Tetragonal CaRuIrAs2 from first principles

This crystal was built from BaRuIrAs2 (I-4m2) by replacing Ba by Ca.

Our DFT code relaxed the cell in r2SCAN, with our DFT code's soft PAW datasets, plane waves to 500 eV, Gaussian smearing of 0.1 eV. A copy was also relaxed with the hybrid HSE06 (our DFT code).

Computing times, on virtual CPUs of a shared AMD EPYC server
Method | k-points | One run
r2SCAN (our DFT code) | 10×10×10 | 72 s on 1 CPU
r2SCAN+SOC (our DFT code) | 10×10×10 | 2.6 min on 1 CPU
OFR2 (VASP) | 10×10×10 | not given
HSE06 (our DFT code) | 8×8×8 | 92 s on 6 CPUs
HISS (our DFT code) | 8×8×8 | 82 s on 6 CPUs
One run is the wall time to compute the 5-atom cell from scratch, at fixed geometry with those k-points, plus any analysis of its bands, orbitals and charges, which differs between methods.

A machine-learned potential finds that this structure, once disturbed, distorts and gains at least 5 meV per atom. The plasma energy is the unscreened one, from the bands' slopes on the Fermi surface, which was sampled on a fine grid of its own, and not on the k-mesh. It is not the plasmon's energy, which is shifted by transitions between bands. Among metals that have been measured, Drude fits to optical data mostly come within 10% of such values for simple and noble metals. They are up to about 40% lower for transition metals and their compounds, and lower still for strongly correlated ones. The mean over directions is a root mean square. Spin-orbit coupling can matter with Ir: in tests on metals with 5d elements, it lowered the plasma energy by 5% typically and 17% at most. The product ρλ of resistivity and mean free path follows from the Fermi surface alone, which was sampled on a fine grid of its own, and not on the k-mesh. It assumes one mean free path λ for all electrons, and gives neither ρ nor λ by itself. The smaller it is, the less resistivity a thin film's or wire's surfaces add. As a guide to real films it is rough: among metals that have been measured, fits to resistivity against thickness match it for some, and are larger for most, at times tenfold. The mean over directions is a harmonic one. Spin-orbit coupling can matter with Ir: in tests on W and Pt, it raised ρλ by 10 to 25%. HSE06 tends to make a metal's bands too wide and its moments too large, so a GGA is often nearer to measurement.

Tetragonal, I-4m2 (No. 119), with a = 4.099 Å, c = 11.185 Å
As 4e (0, 0, 0.3668)
Ru 2c (0, 1/2, 1/4)
Ca 2a (0, 0, 0)
Ir 2d (1/2, 0, 1/4)

At 0 K, PBEsol in our DFT code finds no imaginary vibration at the zone centre.

Method | Formation energy (eV/atom) | Volume per atom (Å³) | Drude plasma energy (mean over directions), in eV | Resistivity times mean free path, ρλ (mean over directions), in 10⁻¹⁶ Ω m²
r2SCAN | −0.707 | 18.79 | 3.94 | 18.0
HSE06 | −0.763 | 18.60 | n/a | n/a

It has no band gap in r2SCAN. It has none in HSE06 or HISS either.